Relaxed structures: MnRu5

In MnRu5, a fraction x of the Ru atoms was replaced by Co. Every composition used one cell of 6 atoms with 5 of these sites, and the atoms and the lattice relaxed.

MnCo2Ru3 (Amm2), relaxed in PBEsol (VASP):
{"group": "Amm2", "cell": {"a": 4.049, "b": 2.602, "c": 13.358}, "sites": [["Co", "2a", 0, 0, 0.6658], ["Co", "2b", 0.5, 0, 0.8916], ["Mn", "2a", 0, 0, 0.9993], ["Ru", "2a", 0, 0, 0.3394], ["Ru", "2b", 0.5, 0, 0.2227], ["Ru", "2b", 0.5, 0, 0.5542]]}
